Relaxed structures: W3MoS3Se5

A uniaxial stress strained W3MoS3Se5 along [11-20]. Positive strain is tensile. Indices refer to the conventional cell of the ordered crystal (P3m1). The atoms and the rest of the lattice relaxed, so that the only stress is the imposed one.

W3MoS3Se5 (P3m1), -1% uniaxial strain along [11-20], relaxed in PBE+D3(BJ) (VASP):
{"group": "Cm", "cell": {"a": 5.606, "b": 3.199, "c": 25.103, "beta": 90.0}, "sites": [["Mo", "2a", 0.0002, 0, 0.3674], ["S", "2a", 0.1676, 0.5, 0.3065], ["S", "2a", 0.1677, 0.5, 0.9428], ["S", "2a", 0.4991, 0.5, 0.1908], ["Se", "2a", 0.1676, 0.5, 0.4354], ["Se", "2a", 0.1676, 0.5, 0.8129], ["Se", "2a", 0.4989, 0.5, 0.556], ["Se", "2a", 0.499, 0.5, 0.6923], ["Se", "2a", 0.4991, 0.5, 0.0609], ["W", "2a", 0.0002, 0, 0.8814], ["W", "2a", 0.1665, 0.5, 0.6241], ["W", "2a", 0.1665, 0.5, 0.1295]]}

W3MoS3Se5 (P3m1), -2% uniaxial strain along [11-20], relaxed in PBE+D3(BJ) (VASP):
{"group": "Cm", "cell": {"a": 5.616, "b": 3.166, "c": 25.14, "beta": 90.0}, "sites": [["Mo", "2a", 0.0003, 0, 0.3674], ["S", "2a", 0.1685, 0.5, 0.3064], ["S", "2a", 0.1687, 0.5, 0.9429], ["S", "2a", 0.4982, 0.5, 0.1909], ["Se", "2a", 0.1684, 0.5, 0.4355], ["Se", "2a", 0.1685, 0.5, 0.8128], ["Se", "2a", 0.4979, 0.5, 0.5559], ["Se", "2a", 0.4979, 0.5, 0.6924], ["Se", "2a", 0.4983, 0.5, 0.0608], ["W", "2a", 0.0004, 0, 0.8814], ["W", "2a", 0.1663, 0.5, 0.6242], ["W", "2a", 0.1665, 0.5, 0.1295]]}

W3MoS3Se5 (P3m1), -3% uniaxial strain along [11-20], relaxed in PBE+D3(BJ) (VASP):
{"group": "Cm", "cell": {"a": 5.626, "b": 3.134, "c": 25.175, "beta": 90.01}, "sites": [["Mo", "2a", 0.0006, 0, 0.3674], ["S", "2a", 0.1695, 0.5, 0.3063], ["S", "2a", 0.1699, 0.5, 0.943], ["S", "2a", 0.4973, 0.5, 0.191], ["Se", "2a", 0.1694, 0.5, 0.4356], ["Se", "2a", 0.1696, 0.5, 0.8127], ["Se", "2a", 0.4966, 0.5, 0.5558], ["Se", "2a", 0.4967, 0.5, 0.6925], ["Se", "2a", 0.4975, 0.5, 0.0607], ["W", "2a", 0.0008, 0, 0.8814], ["W", "2a", 0.1658, 0.5, 0.6242], ["W", "2a", 0.1663, 0.5, 0.1295]]}

W3MoS3Se5 (P3m1), -3% uniaxial strain along [11-20], other dimensions held, relaxed in PBE+D3(BJ) (VASP):
{"group": "Cm", "cell": {"a": 5.596, "b": 3.134, "c": 25.064, "beta": 90.0}, "sites": [["Mo", "2a", 0.0005, 0, 0.3673], ["S", "2a", 0.1691, 0.5, 0.3059], ["S", "2a", 0.1694, 0.5, 0.9434], ["S", "2a", 0.4977, 0.5, 0.1914], ["Se", "2a", 0.169, 0.5, 0.4359], ["Se", "2a", 0.1692, 0.5, 0.8123], ["Se", "2a", 0.4972, 0.5, 0.6929], ["Se", "2a", 0.4972, 0.5, 0.5553], ["Se", "2a", 0.4979, 0.5, 0.0604], ["W", "2a", 0.0006, 0, 0.8815], ["W", "2a", 0.166, 0.5, 0.6241], ["W", "2a", 0.1664, 0.5, 0.1295]]}
